Relaxed structures: RbAuC2

In RbAuC2, one Rb atom in 8 was replaced by Na, Sr or Ba. All runs used one cell of 32 atoms, in which the atoms and the lattice relaxed.

RbAuC2 (P4/mmm), relaxed in r2SCAN:
{"group": "P4/mmm", "cell": {"a": 4.493, "c": 5.192}, "sites": [["Au", "1d", 0.5, 0.5, 0.5], ["C", "2h", 0.5, 0.5, 0.1193], ["Rb", "1a", 0, 0, 0]]}

RbAuC2 (P4/mmm), relaxed in r2SCAN+SOC:
{"group": "P4/mmm", "cell": {"a": 4.492, "c": 5.179}, "sites": [["Au", "1d", 0.5, 0.5, 0.5], ["C", "2h", 0.5, 0.5, 0.1197], ["Rb", "1a", 0, 0, 0]]}

RbAuC2 (P4/mmm), relaxed in LC-ωPBE+SOC:
{"group": "P4/mmm", "cell": {"a": 4.521, "c": 5.199}, "sites": [["Au", "1d", 0.5, 0.5, 0.5], ["C", "2h", 0.5, 0.5, 0.1178], ["Rb", "1a", 0, 0, 0]]}

Na substituting for Rb in RbAuC2 (P4/mmm), 1 in 8, relaxed in r2SCAN:
{"group": "I4/mmm", "cell": {"a": 12.489, "c": 10.374}, "sites": [["Au", "16n", 0, 0.2402, 0.25], ["C", "16n", 0, 0.2314, 0.0597], ["C", "16n", 0, 0.2492, 0.4403], ["Na", "2a", 0, 0, 0], ["Rb", "2b", 0, 0, 0.5], ["Rb", "4c", 0, 0.5, 0], ["Rb", "8h", 0.2488, 0.2488, 0]]}

Na substituting for Rb in RbAuC2 (P4/mmm), 1 in 8, relaxed in PBEsol:
{"group": "I4/mmm", "cell": {"a": 12.394, "c": 10.348}, "sites": [["Au", "16n", 0, 0.2405, 0.25], ["C", "16n", 0, 0.2323, 0.0603], ["C", "16n", 0, 0.2491, 0.4398], ["Na", "2a", 0, 0, 0], ["Rb", "2b", 0, 0, 0.5], ["Rb", "4c", 0, 0.5, 0], ["Rb", "8h", 0.2488, 0.2488, 0]]}

Na substituting for Rb in RbAuC2 (P4/mmm), 1 in 8, relaxed in r2SCAN+SOC:
{"group": "I4/mmm", "cell": {"a": 12.486, "c": 10.348}, "sites": [["Au", "16n", 0, 0.2401, 0.25], ["C", "16n", 0, 0.2313, 0.0599], ["C", "16n", 0, 0.2491, 0.4401], ["Na", "2a", 0, 0, 0], ["Rb", "2b", 0, 0, 0.5], ["Rb", "4c", 0, 0.5, 0], ["Rb", "8h", 0.2488, 0.2488, 0]]}

Na substituting for Rb in RbAuC2 (P4/mmm), 1 in 8, relaxed in HSE06:
{"group": "I4/mmm", "cell": {"a": 12.673, "c": 10.399}, "sites": [["Au", "16n", 0, 0.2413, 0.25], ["C", "16n", 0, 0.2329, 0.0594], ["C", "16n", 0, 0.2496, 0.4406], ["Na", "2a", 0, 0, 0], ["Rb", "2b", 0, 0, 0.5], ["Rb", "4c", 0, 0.5, 0], ["Rb", "8h", 0.2485, 0.2485, 0]]}

Na substituting for Rb in RbAuC2 (P4/mmm), 1 in 8, relaxed in LC-ωPBE+SOC:
{"group": "I4/mmm", "cell": {"a": 12.563, "c": 10.387}, "sites": [["Au", "16n", 0, 0.2407, 0.25], ["C", "16n", 0, 0.2321, 0.059], ["C", "16n", 0, 0.2493, 0.4411], ["Na", "2a", 0, 0, 0], ["Rb", "2b", 0, 0, 0.5], ["Rb", "4c", 0, 0.5, 0], ["Rb", "8h", 0.2486, 0.2486, 0]]}

Sr substituting for Rb in RbAuC2 (P4/mmm), 1 in 8, relaxed in r2SCAN:
{"group": "I4/mmm", "cell": {"a": 12.448, "c": 10.359}, "sites": [["Au", "16n", 0, 0.2366, 0.2502], ["C", "16n", 0, 0.2284, 0.0601], ["C", "16n", 0, 0.2476, 0.4401], ["Rb", "2b", 0, 0, 0.5], ["Rb", "4c", 0, 0.5, 0], ["Rb", "8h", 0.2488, 0.2488, 0.5], ["Sr", "2a", 0, 0, 0]]}

Sr substituting for Rb in RbAuC2 (P4/mmm), 1 in 8, relaxed in PBEsol:
{"group": "I4/mmm", "cell": {"a": 12.325, "c": 10.334}, "sites": [["Au", "16n", 0, 0.2356, 0.2502], ["C", "16n", 0, 0.2279, 0.0606], ["C", "16n", 0, 0.2469, 0.4395], ["Rb", "2b", 0, 0, 0.5], ["Rb", "4c", 0, 0.5, 0], ["Rb", "8h", 0.2489, 0.2489, 0.5], ["Sr", "2a", 0, 0, 0]]}

Sr substituting for Rb in RbAuC2 (P4/mmm), 1 in 8, relaxed in r2SCAN+SOC:
{"group": "I4/mmm", "cell": {"a": 12.448, "c": 10.333}, "sites": [["Au", "16n", 0, 0.2364, 0.2502], ["C", "16n", 0, 0.2286, 0.0602], ["C", "16n", 0, 0.2474, 0.4399], ["Rb", "2b", 0, 0, 0.5], ["Rb", "4c", 0, 0.5, 0], ["Rb", "8h", 0.2488, 0.2488, 0.5], ["Sr", "2a", 0, 0, 0]]}

Ba substituting for Rb in RbAuC2 (P4/mmm), 1 in 8, relaxed in r2SCAN:
{"group": "I4/mmm", "cell": {"a": 12.551, "c": 10.368}, "sites": [["Au", "16n", 0, 0.2423, 0.2501], ["Ba", "2a", 0, 0, 0], ["C", "16n", 0, 0.239, 0.06], ["C", "16n", 0, 0.2479, 0.4401], ["Rb", "2b", 0, 0, 0.5], ["Rb", "4c", 0, 0.5, 0], ["Rb", "8h", 0.2479, 0.2479, 0.5]]}

Ba substituting for Rb in RbAuC2 (P4/mmm), 1 in 8, relaxed in PBEsol:
{"group": "I4/mmm", "cell": {"a": 12.425, "c": 10.342}, "sites": [["Au", "16n", 0, 0.2412, 0.2501], ["Ba", "2a", 0, 0, 0], ["C", "16n", 0, 0.2381, 0.0605], ["C", "16n", 0, 0.2473, 0.4396], ["Rb", "2b", 0, 0, 0.5], ["Rb", "4c", 0, 0.5, 0], ["Rb", "8h", 0.248, 0.248, 0.5]]}

Ba substituting for Rb in RbAuC2 (P4/mmm), 1 in 8, relaxed in r2SCAN+SOC:
{"group": "I4/mmm", "cell": {"a": 12.553, "c": 10.342}, "sites": [["Au", "16n", 0, 0.2421, 0.2501], ["Ba", "2a", 0, 0, 0], ["C", "16n", 0, 0.2391, 0.0602], ["C", "16n", 0, 0.2477, 0.44], ["Rb", "2b", 0, 0, 0.5], ["Rb", "4c", 0, 0.5, 0], ["Rb", "8h", 0.2479, 0.2479, 0.5]]}

Ba substituting for Rb in RbAuC2 (P4/mmm), 1 in 8, relaxed in HSE06:
{"group": "I4/mmm", "cell": {"a": 12.711, "c": 10.389}, "sites": [["Au", "16n", 0, 0.2417, 0.2501], ["Ba", "2a", 0, 0, 0], ["C", "16n", 0, 0.2372, 0.0597], ["C", "16n", 0, 0.2481, 0.4404], ["Rb", "2b", 0, 0, 0.5], ["Rb", "4c", 0, 0.5, 0], ["Rb", "8h", 0.2476, 0.2476, 0.5]]}
